Relaxed structures: MgZn4O5

Films of MgZn4O5 with (110) faces were cut to different thicknesses. Each has the bulk's composition, and bare surfaces. Indices refer to the conventional cell of the ordered crystal (I4/mmm). On the cubic axes of the simpler crystal in which Mg and Zn aren't told apart, (110) is of the type {100}. The in-plane lattice was held at the bulk's, and all atoms relaxed.

The (110) surface of MgZn4O5 (I4/mmm), 4.3 Å film, relaxed in r2SCAN:
20
Lattice="4.2574 0 0 -2.1287 10.6369 0 0 0 15.1291" pbc="T T F"
Mg 0 0 6.534
O 2.129 0 6.511
O 0 2.126 6.464
Zn 2.129 2.133 6.55
Zn 0 4.249 6.54
O 2.129 4.254 6.473
O 0 6.383 6.473
Zn 2.129 6.388 6.54
Zn 0 8.503 6.55
O 2.129 8.511 6.464
O 0 0 8.618
Mg 2.129 0 8.595
Zn 0 2.133 8.579
Zn 2.129 4.249 8.589
Zn 0 6.388 8.589
Zn 2.129 8.503 8.579
O 2.129 2.126 8.665
O 0 4.254 8.656
O 2.129 6.383 8.656
O 0 8.511 8.665

The (110) surface of MgZn4O5 (I4/mmm), 4.3 Å film, relaxed in PBEsol:
20
Lattice="4.2581 0 0 -2.129 10.6307 0 0 0 15.1291" pbc="T T F"
Mg 0 0 6.532
O 2.129 0 6.508
O 0 2.129 6.458
Zn 0 4.247 6.548
O 2.129 4.251 6.469
O 0 6.379 6.469
Zn 2.129 6.384 6.548
O 2.129 8.501 6.458
Zn 2.129 2.134 6.558
Zn 0 8.497 6.558
O 0 0 8.621
Mg 2.129 0 8.597
Zn 0 2.134 8.571
Zn 2.129 4.247 8.581
Zn 0 6.384 8.581
Zn 2.129 8.497 8.571
O 2.129 2.129 8.671
O 0 4.251 8.66
O 2.129 6.379 8.66
O 0 8.501 8.671

The (110) surface of MgZn4O5 (I4/mmm), 6.4 Å film, relaxed in r2SCAN:
30
Lattice="4.2574 0 0 -2.1287 10.6369 0 0 0 17.2581" pbc="T T F"
O 2.129 0 6.521
O 0 2.127 6.476
Zn 2.129 2.132 6.527
Zn 0 4.246 6.523
O 2.129 4.254 6.485
O 0 6.383 6.485
Zn 2.129 6.391 6.523
Zn 0 8.505 6.527
O 2.129 8.51 6.476
Mg 0 0 6.551
O 0 0 8.629
Mg 2.129 0 8.629
Zn 0 2.135 8.629
O 2.129 2.105 8.629
O 0 4.252 8.629
Zn 2.129 4.25 8.629
Zn 0 6.387 8.629
O 2.129 6.385 8.629
O 0 8.532 8.629
Zn 2.129 8.502 8.629
Mg 0 0 10.707
O 2.129 0 10.737
Zn 2.129 2.132 10.731
Zn 0 4.246 10.735
Zn 2.129 6.391 10.735
Zn 0 8.505 10.731
O 0 2.127 10.782
O 2.129 4.254 10.774
O 0 6.383 10.774
O 2.129 8.51 10.782

The (110) surface of MgZn4O5 (I4/mmm), 6.4 Å film, relaxed in PBEsol:
30
Lattice="4.2581 0 0 -2.129 10.6307 0 0 0 17.2581" pbc="T T F"
Mg 0 0 6.549
O 2.129 0 6.515
O 0 2.132 6.474
Zn 2.129 2.134 6.529
Zn 0 4.244 6.526
O 2.129 4.252 6.483
O 0 6.379 6.483
Zn 2.129 6.386 6.526
Zn 0 8.497 6.529
O 2.129 8.499 6.474
O 0 0 8.629
Mg 2.129 0 8.629
Zn 0 2.136 8.629
O 2.129 2.106 8.629
Zn 2.129 4.248 8.629
O 0 4.25 8.629
Zn 0 6.383 8.629
O 2.129 6.381 8.629
O 0 8.525 8.629
Zn 2.129 8.495 8.629
Mg 0 0 10.71
O 2.129 0 10.744
Zn 2.129 2.134 10.729
Zn 0 4.244 10.732
Zn 2.129 6.386 10.732
Zn 0 8.497 10.729
O 0 2.132 10.784
O 2.129 4.252 10.775
O 0 6.379 10.775
O 2.129 8.499 10.784

The (110) surface of MgZn4O5 (I4/mmm), 8.5 Å film, relaxed in r2SCAN:
40
Lattice="4.2574 0 0 -2.1287 10.6369 0 0 0 19.3872" pbc="T T F"
O 2.129 0 6.528
O 0 2.126 6.472
Zn 2.129 2.128 6.532
Zn 0 4.245 6.523
O 2.129 4.254 6.48
O 0 6.383 6.48
Zn 2.129 6.392 6.523
Zn 0 8.509 6.532
O 2.129 8.511 6.472
Mg 0 0 6.558
O 0 0 8.637
Mg 2.129 0 8.643
Zn 0 2.135 8.614
O 2.129 2.107 8.637
Zn 2.129 4.249 8.614
O 0 4.252 8.637
Zn 0 6.388 8.614
O 2.129 6.385 8.637
O 0 8.53 8.637
Zn 2.129 8.501 8.614
Mg 0 0 10.745
O 2.129 0 10.75
O 0 2.107 10.75
O 2.129 8.53 10.75
Zn 2.129 2.135 10.773
Zn 0 4.249 10.773
O 2.129 4.252 10.75
O 0 6.385 10.75
Zn 2.129 6.388 10.773
Zn 0 8.501 10.773
Mg 2.129 0 12.829
O 0 0 12.859
Zn 0 2.128 12.855
O 2.129 2.126 12.915
Zn 2.129 4.245 12.864
O 0 4.254 12.908
Zn 0 6.392 12.864
O 2.129 6.383 12.908
O 0 8.511 12.915
Zn 2.129 8.509 12.855

The (110) surface of MgZn4O5 (I4/mmm), 8.5 Å film, relaxed in PBEsol:
40
Lattice="4.2581 0 0 -2.129 10.6307 0 0 0 19.3872" pbc="T T F"
O 2.129 0 6.522
O 0 2.132 6.469
Zn 2.129 2.129 6.537
Zn 0 4.244 6.531
O 2.129 4.252 6.48
O 0 6.378 6.48
Zn 2.129 6.386 6.531
Zn 0 8.501 6.537
O 2.129 8.498 6.469
Mg 0 0 6.555
O 0 0 8.636
Mg 2.129 0 8.643
Zn 0 2.136 8.61
O 2.129 2.108 8.639
O 0 4.249 8.641
Zn 2.129 4.247 8.613
Zn 0 6.384 8.613
O 2.129 6.381 8.641
O 0 8.523 8.639
Zn 2.129 8.495 8.61
Mg 0 0 10.745
O 0 2.108 10.748
O 2.129 4.249 10.746
O 0 6.381 10.746
O 2.129 8.523 10.748
O 2.129 0 10.751
Zn 2.129 2.136 10.777
Zn 0 4.247 10.774
Zn 2.129 6.384 10.774
Zn 0 8.495 10.777
Mg 2.129 0 12.833
Zn 0 2.129 12.85
Zn 2.129 8.501 12.85
O 0 0 12.865
O 2.129 2.132 12.918
Zn 2.129 4.244 12.857
O 0 4.252 12.907
Zn 0 6.386 12.857
O 2.129 6.378 12.907
O 0 8.498 12.918
